Relaxed structures: InGaSe2

The amount of Fe in strained InGaSe2 was varied, by putting it in place of one Ga atom in cells of 32 and 16 atoms. In each cell the atoms and the lattice normal to the strained plane relaxed.

InGaSe2 (P-3m1), under -1.2% of biaxial strain in the (0001) plane, relaxed in PBE+D3(BJ) (GPAW):
{"group": "P-3m1", "cell": {"a": 3.847, "c": 16.489}, "sites": [["Ga", "2d", "1/3", "2/3", 0.8349], ["In", "2d", "1/3", "2/3", 0.6764], ["Se", "2d", "1/3", "2/3", 0.0947], ["Se", "2d", "1/3", "2/3", 0.4075]]}

InGaSe2 (P-3m1), under -1.2% of biaxial strain in the (0001) plane, relaxed in r2SCAN+rVV10 (VASP):
{"group": "P-3m1", "cell": {"a": 3.847, "c": 16.686}, "sites": [["Ga", "2d", "1/3", "2/3", 0.8341], ["In", "2d", "1/3", "2/3", 0.6775], ["Se", "2d", "1/3", "2/3", 0.0982], ["Se", "2d", "1/3", "2/3", 0.4042]]}

Fe substituting for Ga in InGaSe2 (P-3m1), under -1.2% of biaxial strain in the (0001) plane, 12.5% Fe, spin-polarized, relaxed in PBE+D3(BJ) (GPAW):
{"group": "P3m1", "cell": {"a": 7.693, "c": 16.325}, "sites": [["Fe", "1a", 0, 0, 0.148], ["Ga", "1b", "1/3", "2/3", 0.8366], ["Ga", "3d", 0.0019, 0.501, 0.1666], ["Ga", "3d", 0.3345, 0.1673, 0.8364], ["In", "1a", 0, 0, 0.31], ["In", "1b", "1/3", "2/3", 0.6759], ["In", "3d", 0.0015, 0.5007, 0.3258], ["In", "3d", 0.3346, 0.1673, 0.6765], ["Se", "1a", 0, 0, 0.5929], ["Se", "1a", 0, 0, 0.906], ["Se", "1b", "1/3", "2/3", 0.0952], ["Se", "1b", "1/3", "2/3", 0.4114], ["Se", "3d", 0.0001, 0.5, 0.9076], ["Se", "3d", 0.323, 0.1615, 0.4051], ["Se", "3d", 0.3336, 0.1668, 0.0988], ["Se", "3d", 0.5001, 0.0003, 0.5913]]}

Fe substituting for Ga in InGaSe2 (P-3m1), under -1.2% of biaxial strain in the (0001) plane, 12.5% Fe, spin-polarized, relaxed in r2SCAN+rVV10 (VASP) (doubtful):
{"group": "P3m1", "cell": {"a": 7.693, "c": 16.649}, "sites": [["Fe", "1a", 0, 0, 0.1496], ["Ga", "1b", "1/3", "2/3", 0.8348], ["Ga", "3d", 0.002, 0.501, 0.168], ["Ga", "3d", 0.3348, 0.1674, 0.8349], ["In", "1a", 0, 0, 0.3129], ["In", "1b", "1/3", "2/3", 0.6777], ["In", "3d", 0.3343, 0.1671, 0.6781], ["In", "3d", 0.5008, 0.0016, 0.3248], ["Se", "1a", 0, 0, 0.597], ["Se", "1a", 0, 0, 0.9017], ["Se", "1b", "1/3", "2/3", 0.099], ["Se", "1b", "1/3", "2/3", 0.4054], ["Se", "3d", 0.0003, 0.5001, 0.9029], ["Se", "3d", 0.3267, 0.1633, 0.4036], ["Se", "3d", 0.3392, 0.1696, 0.0992], ["Se", "3d", 0.5001, 0.0002, 0.5959]]}

Fe substituting for Ga in InGaSe2 (P-3m1), under -1.2% of biaxial strain in the (0001) plane, 25% Fe, spin-polarized, relaxed in PBE+D3(BJ) (GPAW):
16
Lattice="1.9234 3.3313 0 -3.8467 0 0 0 0 31.1512" pbc="T T T"
Fe 0 2.221 1.712
Se -1.923 1.11 2.019
In 0 2.221 4.379
Se -1.923 1.11 5.79
Se 0 2.221 8.775
In -1.923 1.11 10.153
Ga -1.923 1.11 12.767
Se 0 2.221 13.932
Se -1.923 1.11 17.042
Ga 0 2.221 18.197
In 0 2.221 20.811
Se -1.923 1.11 22.2
Se 0 2.221 25.222
In -1.923 1.11 26.602
Ga -1.923 1.11 29.218
Se 0 2.221 30.391
